Tetragonal BaMgTl3 from first principles

BaMgTl3 was built from BaMgIn3 (I-4m2) by replacing In by Tl.

r2SCAN: meta-GGA DFT (our DFT code), gave the structure
HSE06: hybrid DFT (our DFT code), relaxed for itself
PBEsol: plane-wave DFT (our DFT code), relaxed for itself
MACE-MPA-0: machine-learned potential, relaxed for itself

Computing times, on virtual CPUs of a shared AMD EPYC server
Method | k-points | One run
r2SCAN (our DFT code) | 8×8×8 | 66 s on 1 CPU
r2SCAN (VASP) | 8×8×8 | not given
PBEsol (our DFT code) | 8×8×8 | 43 s on 1 CPU
rSCAN (GPAW) | 8×8×8 | not given
mBEEF (VASP) | 8×8×8 | not given
HSE06 (our DFT code) | 7×7×7 | 47 s on 6 CPUs
MACE-MPA-0 | n/a | under 1 s on 1 CPU
One run is the wall time to compute the 5-atom cell from scratch, at fixed geometry with those k-points, plus any analysis of its bands, orbitals and charges, which differs between methods.

HSE06 tends to make a metal's bands too wide and its moments too large, so a GGA is often nearer to measurement. The density of states is a broadened average over interpolated bands, and can be 20% or more from the value at the Fermi level itself.

The crystal is tetragonal (I-4m2). Its primitive cell in POSCAR format:
BaMgTl3
1.0
0 -4.9055 0
-4.9055 0 0
2.4527 -2.4527 -6.512
Mg Tl Ba
1 3 1
Direct
0.25 0.25 0.5
0.75 0.75 0.5
0.3863 0.6137 0.2273
0.6137 0.3863 0.7727
0 0 0

Property | Method and value
Formation energy (eV/atom) | r2SCAN gives −0.316, HSE06 gives −0.296, PBEsol gives −0.284, MACE-MPA-0 gives −0.231
Volume per atom (Å³) | r2SCAN gives 31.34, HSE06 gives 31.60, PBEsol gives 30.44, MACE-MPA-0 gives 33.01
Bulk modulus (GPa) | HSE06 gives 30, PBEsol gives 34
Density of states at E_F (states/eV per atom) | r2SCAN gives 0.36, HSE06 gives 0.32, PBEsol gives 0.39
Shear modulus (GPa) | HSE06 gives 15, PBEsol gives 14
Debye temperature from elasticity (K) | HSE06 gives 140, PBEsol gives 137
Highest phonon at Γ (cm⁻¹) | r2SCAN gives 164, HSE06 gives 166, PBEsol gives 169, MACE-MPA-0 gives 143

It has no band gap in r2SCAN. It has none in HSE06 either.

At 0 K, r2SCAN finds no imaginary vibration at the zone centre, though MACE-MPA-0 finds a vibration that is very soft or unstable.